Relaxed structures: Pd8Au3

Films of Pd8Au3 were cut with (001) or (100) faces. Each has the bulk's composition, and bare surfaces. Indices refer to the conventional cell of the ordered crystal (C2/m). On the cubic axes of the simpler crystal in which Pd and Au aren't told apart, (001) is of the type {210} and (100) is of the type {510}. The in-plane lattice was held at the bulk's, and all atoms relaxed.

The (001) surface of Pd8Au3 (C2/m), 9.7 Å film, relaxed in r2SCAN:
11
Lattice="4.8661 0.0023 0 -1.6081 3.6121 0 0 0 21.7887" pbc="T T F"
Pd 1.578 0.702 6.651
Au 2.392 3.229 7.295
Pd -0.082 2.127 8.23
Pd 2.41 1.073 9.158
Pd 3.239 3.606 10.006
Au 0.811 2.525 10.894
Pd 3.249 1.446 11.782
Pd 0.821 0.365 12.631
Pd 1.705 2.923 13.559
Au -0.769 1.821 14.494
Pd 1.652 0.736 15.137

The (001) surface of Pd8Au3 (C2/m), 9.7 Å film, relaxed in PBEsol:
11
Lattice="4.8165 -0.0024 0 -1.5952 3.5832 0 0 0 21.7887" pbc="T T F"
Pd 1.586 0.706 6.682
Au 2.385 3.208 7.326
Pd -0.062 2.119 8.248
Pd 2.398 1.067 9.17
Pd 3.207 3.575 10.012
Au 0.8 2.503 10.894
Pd 3.21 1.429 11.777
Pd 0.798 0.355 12.619
Pd 1.662 2.887 13.541
Au -0.784 1.798 14.463
Pd 1.61 0.717 15.107

The (100) surface of Pd8Au3 (C2/m), 8.5 Å film, relaxed in r2SCAN:
22
Lattice="10.1194 0 0 0 3.9539 0 0 0 21.1102" pbc="T T F"
Pd 1.765 0 6.619
Pd 3.565 1.977 6.981
Pd 5.426 0 7.272
Au 7.401 1.977 7.525
Pd 9.313 0 7.934
Au 1.11 1.977 8.356
Pd 3.145 0 8.913
Au 5.101 1.977 9.254
Pd 7.037 0 9.541
Pd 8.939 1.977 9.901
Pd 0.776 0 10.328
Pd 2.737 1.977 10.782
Pd 4.693 0 11.21
Pd 6.595 1.977 11.569
Au 8.531 0 11.856
Pd 0.367 1.977 12.197
Au 2.403 0 12.754
Pd 4.319 1.977 13.176
Au 6.231 0 13.585
Pd 8.206 1.977 13.839
Pd 10.068 0 14.129
Pd 1.748 1.977 14.491

The (100) surface of Pd8Au3 (C2/m), 8.5 Å film, relaxed in PBEsol:
22
Lattice="10.0345 0 0 0 3.9222 0 0 0 21.1102" pbc="T T F"
Pd 1.732 0 6.657
Pd 3.524 1.961 7.019
Pd 5.374 0 7.316
Au 7.335 1.961 7.56
Pd 9.236 0 7.974
Au 1.101 1.961 8.384
Pd 3.117 0 8.923
Au 5.056 1.961 9.269
Pd 6.975 0 9.549
Pd 8.863 1.961 9.909
Pd 0.773 0 10.331
Pd 2.711 1.961 10.779
Pd 4.655 0 11.201
Pd 6.543 1.961 11.561
Au 8.462 0 11.842
Pd 0.367 1.961 12.188
Au 2.382 0 12.726
Pd 4.282 1.961 13.136
Au 6.182 0 13.55
Pd 8.144 1.961 13.794
Pd 9.994 0 14.091
Pd 1.751 1.961 14.453
